Relaxed structures: CdO

In CdO, one O atom in 12 (site 1 of 3) was replaced by N or F. All runs used one cell of 24 atoms, in which the atoms and the lattice relaxed.

CdO (R3m), relaxed in PBEsol (our DFT code):
{"group": "R3m", "cell": {"a": 3.6, "c": 25.842}, "sites": [["Cd", "3a", 0, 0, 0.2218], ["Cd", "3a", 0, 0, 0.444], ["Cd", "3a", 0, 0, 0.9998], ["O", "3a", 0, 0, 0.0847], ["O", "3a", 0, 0, 0.307], ["O", "3a", 0, 0, 0.5289]]}

CdO (R3m), relaxed in vdW-DF3-opt2 (Quantum ESPRESSO):
{"group": "R3m", "cell": {"a": 3.633, "c": 26.145}, "sites": [["Cd", "3a", 0, 0, 0.2219], ["Cd", "3a", 0, 0, 0.4441], ["Cd", "3a", 0, 0, 0.9999], ["O", "3a", 0, 0, 0.0846], ["O", "3a", 0, 0, 0.3069], ["O", "3a", 0, 0, 0.5288]]}

CdO (R3m), relaxed in r2SCAN+D3(BJ) (our DFT code):
{"group": "R3m", "cell": {"a": 3.609, "c": 25.734}, "sites": [["Cd", "3a", 0, 0, 0.2215], ["Cd", "3a", 0, 0, 0.4437], ["Cd", "3a", 0, 0, 0.9996], ["O", "3a", 0, 0, 0.085], ["O", "3a", 0, 0, 0.3073], ["O", "3a", 0, 0, 0.5291]]}

CdO (R3m), relaxed in CAM-B3LYP (our DFT code):
{"group": "R3m", "cell": {"a": 3.605, "c": 26.055}, "sites": [["Cd", "3a", 0, 0, 0], ["Cd", "3a", 0, 0, 0.222], ["Cd", "3a", 0, 0, 0.4442], ["O", "3a", 0, 0, 0.0845], ["O", "3a", 0, 0, 0.3068], ["O", "3a", 0, 0, 0.5287]]}

N substituting for O (site 1 of 3) in CdO (R3m), 1 in 12, spin-polarized, relaxed in r2SCAN (our DFT code):
{"group": "R3m", "cell": {"a": 7.195, "c": 26.226}, "sites": [["Cd", "3a", 0, 0, 0.0567], ["Cd", "3a", 0, 0, 0.277], ["Cd", "3a", 0, 0, 0.4995], ["Cd", "9b", 0.0019, 0.5009, 0.4999], ["Cd", "9b", 0.0026, 0.5013, 0.0548], ["Cd", "9b", 0.1675, 0.335, 0.6114], ["N", "3a", 0, 0, 0.4164], ["O", "3a", 0, 0, 0.1925], ["O", "3a", 0, 0, 0.9729], ["O", "9b", 0.003, 0.5015, 0.4154], ["O", "9b", 0.1668, 0.3336, 0.3044], ["O", "9b", 0.1672, 0.3345, 0.5276]]}

N substituting for O (site 1 of 3) in CdO (R3m), 1 in 12, spin-polarized, relaxed in PBEsol (our DFT code):
{"group": "R3m", "cell": {"a": 7.173, "c": 26.012}, "sites": [["Cd", "3a", 0, 0, 0.0009], ["Cd", "3a", 0, 0, 0.223], ["Cd", "3a", 0, 0, 0.4432], ["Cd", "9b", 0.0012, 0.5006, 0.2216], ["Cd", "9b", 0.1677, 0.3353, 0.3337], ["Cd", "9b", 0.1698, 0.3395, 0.7778], ["N", "3a", 0, 0, 0.0839], ["O", "3a", 0, 0, 0.3077], ["O", "3a", 0, 0, 0.5275], ["O", "9b", 0.0001, 0.5001, 0.5289], ["O", "9b", 0.0002, 0.5001, 0.3059], ["O", "9b", 0.1682, 0.3365, 0.4183]]}

N substituting for O (site 1 of 3) in CdO (R3m), 1 in 12, spin-polarized, relaxed in r2SCAN+D3(BJ) (our DFT code):
{"group": "R3m", "cell": {"a": 7.17, "c": 26.13}, "sites": [["Cd", "3a", 0, 0, 0.0568], ["Cd", "3a", 0, 0, 0.2769], ["Cd", "3a", 0, 0, 0.4995], ["Cd", "9b", 0.002, 0.501, 0.4998], ["Cd", "9b", 0.0029, 0.5014, 0.0548], ["Cd", "9b", 0.1676, 0.3352, 0.6114], ["N", "3a", 0, 0, 0.4165], ["O", "3a", 0, 0, 0.1924], ["O", "3a", 0, 0, 0.973], ["O", "9b", 0.0032, 0.5016, 0.4154], ["O", "9b", 0.1668, 0.3336, 0.3044], ["O", "9b", 0.1672, 0.3344, 0.5276]]}

F substituting for O (site 1 of 3) in CdO (R3m), 1 in 12, relaxed in r2SCAN (our DFT code):
{"group": "R3m", "cell": {"a": 7.266, "c": 26.053}, "sites": [["Cd", "3a", 0, 0, 0.4929], ["Cd", "3a", 0, 0, 0.7218], ["Cd", "3a", 0, 0, 0.9451], ["Cd", "9b", 0.0021, 0.5011, 0.7224], ["Cd", "9b", 0.0024, 0.5012, 0.4991], ["Cd", "9b", 0.0206, 0.5103, 0.9457], ["F", "3a", 0, 0, 0.5845], ["O", "3a", 0, 0, 0.0294], ["O", "3a", 0, 0, 0.8065], ["O", "9b", 0.0003, 0.5001, 0.0288], ["O", "9b", 0.0008, 0.5004, 0.808], ["O", "9b", 0.0025, 0.5013, 0.5842]]}

F substituting for O (site 1 of 3) in CdO (R3m), 1 in 12, relaxed in PBEsol (our DFT code):
{"group": "R3m", "cell": {"a": 7.232, "c": 26.018}, "sites": [["Cd", "3a", 0, 0, 0.0547], ["Cd", "3a", 0, 0, 0.2781], ["Cd", "3a", 0, 0, 0.5074], ["Cd", "9b", 0.1677, 0.3355, 0.6108], ["Cd", "9b", 0.1679, 0.3359, 0.8342], ["Cd", "9b", 0.1776, 0.3551, 0.3873], ["F", "3a", 0, 0, 0.4156], ["O", "3a", 0, 0, 0.1937], ["O", "3a", 0, 0, 0.9707], ["O", "9b", 0.1668, 0.3336, 0.3045], ["O", "9b", 0.1673, 0.3346, 0.5255], ["O", "9b", 0.1681, 0.3362, 0.7494]]}

F substituting for O (site 1 of 3) in CdO (R3m), 1 in 12, relaxed in vdW-DF3-opt2 (Quantum ESPRESSO):
{"group": "R3m", "cell": {"a": 7.3, "c": 26.303}, "sites": [["Cd", "3a", 0, 0, 0.2216], ["Cd", "3a", 0, 0, 0.4455], ["Cd", "3a", 0, 0, 0.993], ["Cd", "9b", 0.0021, 0.501, 0.2227], ["Cd", "9b", 0.0029, 0.5014, 0.9992], ["Cd", "9b", 0.0213, 0.5106, 0.446], ["F", "3a", 0, 0, 0.0844], ["O", "3a", 0, 0, 0.306], ["O", "3a", 0, 0, 0.5294], ["O", "9b", 0.0005, 0.5003, 0.5287], ["O", "9b", 0.0012, 0.5006, 0.3078], ["O", "9b", 0.003, 0.5015, 0.0839]]}

F substituting for O (site 1 of 3) in CdO (R3m), 1 in 12, relaxed in r2SCAN+D3(BJ) (our DFT code):
{"group": "R3m", "cell": {"a": 7.248, "c": 25.904}, "sites": [["Cd", "3a", 0, 0, 0.493], ["Cd", "3a", 0, 0, 0.7215], ["Cd", "3a", 0, 0, 0.9451], ["Cd", "9b", 0.0019, 0.5009, 0.7224], ["Cd", "9b", 0.0027, 0.5013, 0.4989], ["Cd", "9b", 0.0203, 0.5102, 0.9455], ["F", "3a", 0, 0, 0.5847], ["O", "3a", 0, 0, 0.0297], ["O", "3a", 0, 0, 0.8064], ["O", "9b", 0.0004, 0.5002, 0.0288], ["O", "9b", 0.0008, 0.5004, 0.8082], ["O", "9b", 0.0029, 0.5014, 0.5842]]}
